Relaxed structures: CdSnBr6

In CdSnBr6, every Sn atom was replaced by Ge or Hf. Each began in the structure of CdSnBr6, and the atoms and the lattice relaxed within its symmetry.

CdSnBr6 (R3), relaxed in LDA (SIESTA):
{"group": "R3", "cell": {"a": 6.636, "c": 17.831}, "sites": [["Br", "9b", 0.0073, 0.6578, 0.4195], ["Br", "9b", 0.014, 0.3405, 0.2465], ["Cd", "3a", 0, 0, 0.3365], ["Sn", "3a", 0, 0, 0.6658]]}

CdGeBr6 (R3), relaxed in LDA (SIESTA):
{"group": "R3", "cell": {"a": 6.525, "c": 17.447}, "sites": [["Br", "9b", 0.0075, 0.3139, 0.4192], ["Br", "9b", 0.0326, 0.6842, 0.9154], ["Cd", "3a", 0, 0, 0.6615], ["Ge", "3a", 0, 0, 0.3346]]}

CdHfBr6 (R3), relaxed in LDA (SIESTA):
{"group": "R3", "cell": {"a": 6.576, "c": 17.955}, "sites": [["Br", "9b", 0.0068, 0.687, 0.7516], ["Br", "9b", 0.0165, 0.3497, 0.2481], ["Cd", "3a", 0, 0, 0.3348], ["Hf", "3a", 0, 0, 0.6662]]}

CdGeBr6 (R3), held on the lattice of CdSnBr6, relaxed in PBE+D3(BJ) (VASP):
{"group": "R3", "cell": {"a": 6.8, "c": 18.753}, "sites": [["Br", "9b", 0.0096, 0.305, 0.413], ["Br", "9b", 0.0343, 0.6691, 0.921], ["Cd", "3a", 0, 0, 0.6642], ["Ge", "3a", 0, 0, 0.334]]}

CdGeBr6 (R3), held on the lattice of CdSnBr6, relaxed in LDA (SIESTA):
{"group": "R3", "cell": {"a": 6.636, "c": 17.831}, "sites": [["Br", "9b", 0.0093, 0.6988, 0.7494], ["Br", "9b", 0.0332, 0.3547, 0.2495], ["Cd", "3a", 0, 0, 0.3374], ["Ge", "3a", 0, 0, 0.6657]]}
